Relaxed structures: PbGeSi6C6Sn2

Sheets with different numbers of (001) layers were taken from layered PbGeSi6C6Sn2, stacked as in the bulk. Indices refer to the conventional cell of the ordered crystal (Pm). Each sheet stands free in vacuum, and its atoms and in-plane lattice relaxed.

PbGeSi6C6Sn2 (Pm), relaxed in rVV10:
{"group": "Pm", "cell": {"a": 5.395, "b": 3.258, "c": 14.671, "beta": 90.69}, "sites": [["C", "1a", 0.1273, 0, 0.8765], ["C", "1a", 0.135, 0, 0.4895], ["C", "1a", 0.5751, 0, 0.6284], ["C", "1a", 0.6371, 0, 0.9929], ["C", "1b", 0.131, 0.5, 0.7018], ["C", "1b", 0.6233, 0.5, 0.8137], ["Ge", "1b", 0.5715, 0.5, 0.3772], ["Pb", "1b", 0.1136, 0.5, 0.1551], ["Si", "1a", 0.4745, 0, 0.5035], ["Si", "1a", 0.4977, 0, 0.8744], ["Si", "1a", 0.9938, 0, 0.996], ["Si", "1b", 0.4798, 0.5, 0.6925], ["Si", "1b", 0.6026, 0.5, 0.0665], ["Si", "1b", 0.995, 0.5, 0.8175], ["Sn", "1a", 0.9808, 0, 0.6229], ["Sn", "1b", 0.0617, 0.5, 0.3915]]}

A sheet of PbGeSi6C6Sn2 (Pm), 1 layer, relaxed in rVV10:
16
Lattice="3.2501 0 0 0 5.3942 0 0 0 24.3257" pbc="T T F"
Ge 1.625 3.167 6.479
Sn 1.625 0.429 6.602
C 0 0.763 8.083
Si 0 2.583 8.312
Sn 0 5.302 10.045
C 0 3.112 10.134
Si 1.625 2.586 11.073
C 1.625 0.702 11.214
C 1.625 3.337 12.845
Si 1.625 5.341 12.912
Si 0 2.651 13.735
C 0 0.652 13.789
C 0 3.381 15.463
Si 0 5.291 15.54
Si 1.625 3.143 16.544
Pb 1.625 0.5 17.876

A sheet of PbGeSi6C6Sn2 (Pm), 2 layers, relaxed in rVV10:
32
Lattice="3.2541 0 0 0 5.3943 0 0 0 39.1941" pbc="T T F"
Ge 1.627 3.201 6.578
Sn 1.627 0.464 6.687
C 0 0.794 8.169
Si 0 2.613 8.406
Sn 0 5.33 10.129
C 0 3.14 10.231
Si 1.627 2.611 11.167
C 1.627 0.728 11.296
C 1.627 3.364 12.945
Si 1.627 5.368 12.993
Si 0 2.676 13.833
C 0 0.677 13.862
C 0 3.406 15.574
Si 0 5.329 15.614
Si 1.627 3.196 16.651
Pb 1.627 0.548 17.948
Ge 1.627 3.084 21.216
Sn 1.627 0.332 21.44
C 0 0.713 22.877
Si 0 2.542 23.074
Sn 0 5.255 24.836
C 0 3.066 24.903
Si 1.627 2.542 25.846
C 1.627 0.66 25.994
C 1.627 3.295 27.619
Si 1.627 5.299 27.694
Si 0 2.609 28.511
C 0 0.61 28.567
C 0 3.339 30.238
Si 0 5.249 30.32
Si 1.627 3.1 31.318
Pb 1.627 0.458 32.651
